Tetragonal Ru2RhCoAl4 from first principles

The starting structure is that of RuAl (Pm-3m), with 1/4 of the Ru replaced by Rh and 1/4 of the Ru replaced by Co in one ordered arrangement.

Method
VASP relaxed the cell in PBE, with PBE PAW potentials (Al, Co, Ru_pv, Rh_pv), a 450 eV cutoff, Gaussian smearing of 0.1 eV. That geometry also served for LAK (VASP). A copy was also relaxed with the machine-learned potential SevenNet-0.

Computing times, on virtual CPUs of a shared server
Method | k-points | One run
PBE (VASP) | 6×6×12 | 2.3 min on 2 CPUs
LAK (VASP) | 6×6×12 | 9.1 min on 4 CPUs
SevenNet-0 | n/a | under 1 s on 1 CPU
One run is the wall time to compute the 8-atom cell from scratch, at fixed geometry with those k-points, plus any analysis of its bands, orbitals and charges, which differs between methods.

The density of states is a broadened average over interpolated bands, and can be 20% or more from the value at the Fermi level itself. The properties listed below are for a state with no moment on Co.

Structure
The crystal is tetragonal, P4/mmm (No. 123), with a = 5.915 Å, c = 2.990 Å. Its sites are Al 4j (0.244, 0.244, 0); Co 1b (0, 0, 1/2); Ru 2e (0, 1/2, 1/2); Rh 1d (1/2, 1/2, 1/2).

Properties
Property | PBE | SevenNet-0 | LAK
Formation energy (eV/atom) | −0.769 | −0.796 | n/a
Bulk modulus (GPa) | 196 | 169 | n/a
Density of states within 0.4 eV of E_F (states/eV per atom) | 0.47 | n/a | 0.36
Shear modulus (GPa) | 115 | 57 | n/a

Stability
At 0 K, PBE finds no imaginary vibration at the zone centre.